Relaxed structures: ZnTe

One point defect at a time was put into ZnTe: Te vacancy; Zn-on-Te antisite; Zn interstitial. The perfect cell has 36 atoms. Its lattice was held, and the atoms relaxed.

ZnTe (P-3m1), relaxed in r2SCAN+D3(BJ):
{"group": "P-3m1", "cell": {"a": 4.268, "c": 7.146}, "sites": [["Te", "2d", "1/3", "2/3", 0.739], ["Zn", "2d", "1/3", "2/3", 0.1279]]}

ZnTe (P-3m1), relaxed in rVV10:
{"group": "P-3m1", "cell": {"a": 4.344, "c": 7.176}, "sites": [["Te", "2d", "1/3", "2/3", 0.7331], ["Zn", "2d", "1/3", "2/3", 0.1323]]}

ZnTe (P-3m1), relaxed in r2SCAN+D4:
{"group": "P-3m1", "cell": {"a": 4.278, "c": 7.212}, "sites": [["Te", "2d", "1/3", "2/3", 0.2585], ["Zn", "2d", "1/3", "2/3", 0.8724]]}

A neutral Te vacancy in ZnTe (P-3m1), 36-atom cell, relaxed in r2SCAN+D3(BJ):
{"group": "R3m", "cell": {"a": 12.803, "c": 21.438}, "sites": [["Te", "3a", 0, 0, 0.4699], ["Te", "3a", 0, 0, 0.8012], ["Te", "9b", 0.2093, 0.1047, 0.3081], ["Te", "9b", 0.2218, 0.1109, 0.9755], ["Te", "9b", 0.222, 0.444, 0.3104], ["Te", "18c", 0.0001, 0.3279, 0.1368], ["Zn", "3a", 0, 0, 0.2365], ["Zn", "3a", 0, 0, 0.5999], ["Zn", "3a", 0, 0, 0.931], ["Zn", "9b", 0.2059, 0.103, 0.1803], ["Zn", "9b", 0.2221, 0.1111, 0.5145], ["Zn", "9b", 0.2222, 0.1111, 0.8458], ["Zn", "18c", 0.0043, 0.3358, 0.9339]]}

A neutral Te vacancy in ZnTe (P-3m1), 36-atom cell, relaxed in rVV10:
{"group": "R3m", "cell": {"a": 13.033, "c": 21.529}, "sites": [["Te", "3a", 0, 0, 0.4677], ["Te", "3a", 0, 0, 0.8002], ["Te", "9b", 0.2071, 0.1035, 0.3088], ["Te", "9b", 0.2219, 0.1109, 0.9783], ["Te", "9b", 0.2222, 0.4443, 0.3124], ["Te", "18c", 0.0008, 0.3297, 0.1347], ["Zn", "3a", 0, 0, 0.2286], ["Zn", "3a", 0, 0, 0.601], ["Zn", "3a", 0, 0, 0.9336], ["Zn", "9b", 0.2108, 0.1054, 0.1782], ["Zn", "9b", 0.2218, 0.1109, 0.5135], ["Zn", "9b", 0.222, 0.111, 0.8454], ["Zn", "18c", 0.0046, 0.3357, 0.9362]]}

A neutral Te vacancy in ZnTe (P-3m1), 36-atom cell, relaxed in r2SCAN+D4:
{"group": "R3m", "cell": {"a": 12.835, "c": 21.635}, "sites": [["Te", "3a", 0, 0, 0.4708], ["Te", "3a", 0, 0, 0.8019], ["Te", "9b", 0.2094, 0.1047, 0.3074], ["Te", "9b", 0.2218, 0.1109, 0.9745], ["Te", "9b", 0.222, 0.444, 0.3095], ["Te", "18c", 0.0001, 0.3279, 0.1377], ["Zn", "3a", 0, 0, 0.236], ["Zn", "3a", 0, 0, 0.5998], ["Zn", "3a", 0, 0, 0.9308], ["Zn", "9b", 0.2068, 0.1034, 0.1809], ["Zn", "9b", 0.2221, 0.1111, 0.8459], ["Zn", "9b", 0.2222, 0.1111, 0.5146], ["Zn", "18c", 0.0043, 0.3359, 0.9338]]}

A neutral Zn-on-Te antisite in ZnTe (P-3m1), 36-atom cell, relaxed in r2SCAN+D3(BJ):
{"group": "R3m", "cell": {"a": 12.803, "c": 21.438}, "sites": [["Te", "3a", 0, 0, 0.4636], ["Te", "3a", 0, 0, 0.7967], ["Te", "9b", 0.2188, 0.4376, 0.3036], ["Te", "9b", 0.2191, 0.4382, 0.972], ["Te", "9b", 0.2222, 0.4444, 0.6381], ["Te", "18c", 0.0004, 0.3307, 0.1316], ["Zn", "3a", 0, 0, 0.1542], ["Zn", "3a", 0, 0, 0.3367], ["Zn", "3a", 0, 0, 0.6599], ["Zn", "3a", 0, 0, 0.9327], ["Zn", "9b", 0.2125, 0.1062, 0.1767], ["Zn", "9b", 0.2183, 0.1092, 0.5092], ["Zn", "9b", 0.2204, 0.4409, 0.5054], ["Zn", "18c", 0, 0.3305, 0.9253]]}

A neutral Zn-on-Te antisite in ZnTe (P-3m1), 36-atom cell, relaxed in rVV10:
{"group": "R3m", "cell": {"a": 13.033, "c": 21.529}, "sites": [["Te", "3a", 0, 0, 0.4659], ["Te", "3a", 0, 0, 0.7989], ["Te", "9b", 0.218, 0.4361, 0.3067], ["Te", "9b", 0.2202, 0.4403, 0.9688], ["Te", "9b", 0.2216, 0.4432, 0.6416], ["Te", "18c", 0.0011, 0.3362, 0.796], ["Zn", "3a", 0, 0, 0.1456], ["Zn", "3a", 0, 0, 0.3386], ["Zn", "3a", 0, 0, 0.6586], ["Zn", "3a", 0, 0, 0.9377], ["Zn", "9b", 0.2152, 0.1076, 0.1733], ["Zn", "9b", 0.2196, 0.1098, 0.5103], ["Zn", "9b", 0.2207, 0.4413, 0.5059], ["Zn", "18c", 0.0044, 0.335, 0.5931]]}

A neutral Zn-on-Te antisite in ZnTe (P-3m1), 36-atom cell, relaxed in r2SCAN+D4:
{"group": "R3m", "cell": {"a": 12.835, "c": 21.635}, "sites": [["Te", "3a", 0, 0, 0.4628], ["Te", "3a", 0, 0, 0.7962], ["Te", "9b", 0.219, 0.4381, 0.9721], ["Te", "9b", 0.2193, 0.4385, 0.3022], ["Te", "9b", 0.222, 0.111, 0.97], ["Te", "18c", 0.0004, 0.3303, 0.1327], ["Zn", "3a", 0, 0, 0.1566], ["Zn", "3a", 0, 0, 0.3364], ["Zn", "3a", 0, 0, 0.6604], ["Zn", "3a", 0, 0, 0.932], ["Zn", "9b", 0.2127, 0.1064, 0.1777], ["Zn", "9b", 0.2175, 0.1087, 0.5089], ["Zn", "9b", 0.2206, 0.4411, 0.5049], ["Zn", "18c", 0.0004, 0.3308, 0.9254]]}

A neutral Zn interstitial in ZnTe (P-3m1), 36-atom cell, spin-polarized, relaxed in r2SCAN+D3(BJ):
{"group": "R-3m", "cell": {"a": 12.803, "c": 21.438}, "sites": [["Te", "18h", 0.1095, 0.5547, 0.5882], ["Te", "18h", 0.1105, 0.2211, 0.5875], ["Te", "18h", 0.1109, 0.5555, 0.9189], ["Zn", "3a", 0, 0, 0], ["Zn", "18h", 0.1097, 0.5548, 0.7899], ["Zn", "18h", 0.1107, 0.2213, 0.4578], ["Zn", "18h", 0.1109, 0.2219, 0.7917]]}

A neutral Zn interstitial in ZnTe (P-3m1), 36-atom cell, spin-polarized, relaxed in rVV10:
{"group": "R-3m", "cell": {"a": 13.033, "c": 21.529}, "sites": [["Te", "18h", 0.1092, 0.5546, 0.9237], ["Te", "18h", 0.1109, 0.5555, 0.2554], ["Te", "18h", 0.111, 0.5555, 0.5865], ["Zn", "3a", 0, 0, 0], ["Zn", "18h", 0.1082, 0.5541, 0.7923], ["Zn", "18h", 0.1094, 0.2188, 0.787], ["Zn", "18h", 0.1104, 0.2208, 0.4559]]}

A neutral Zn interstitial in ZnTe (P-3m1), 36-atom cell, spin-polarized, relaxed in r2SCAN+D4:
{"group": "R-3m", "cell": {"a": 12.835, "c": 21.635}, "sites": [["Te", "18h", 0.1101, 0.555, 0.5871], ["Te", "18h", 0.1106, 0.2211, 0.5866], ["Te", "18h", 0.1108, 0.5554, 0.9181], ["Zn", "3a", 0, 0, 0], ["Zn", "18h", 0.1095, 0.5547, 0.7903], ["Zn", "18h", 0.1106, 0.2212, 0.4579], ["Zn", "18h", 0.1109, 0.2219, 0.7916]]}
